Relaxed structures: SrPbTi2O6

The Pb and Sr atoms of SrPbTi2O6 were arranged in different patterns on the sites that they share. All patterns used one cell of 20 atoms with 4 of these sites, and the atoms and the lattice relaxed.

SrPbTi2O6 (P4/mmm), P4/mmm order with 67% unlike pairs, relaxed in PBE (GPAW):
{"group": "P4/mmm", "cell": {"a": 5.593, "c": 3.958}, "sites": [["O", "2e", 0, 0.5, 0.5], ["O", "4j", 0.2471, 0.2471, 0], ["Pb", "1d", 0.5, 0.5, 0.5], ["Sr", "1b", 0, 0, 0.5], ["Ti", "2f", 0, 0.5, 0]]}

SrPbTi2O6 (P4/mmm), P4/mmm order with 33% unlike pairs, relaxed in PBE (GPAW):
{"group": "P4/mmm", "cell": {"a": 3.955, "c": 7.916}, "sites": [["O", "1a", 0, 0, 0], ["O", "1b", 0, 0, 0.5], ["O", "4i", 0, 0.5, 0.245], ["Pb", "1d", 0.5, 0.5, 0.5], ["Sr", "1c", 0.5, 0.5, 0], ["Ti", "2g", 0, 0, 0.2483]]}
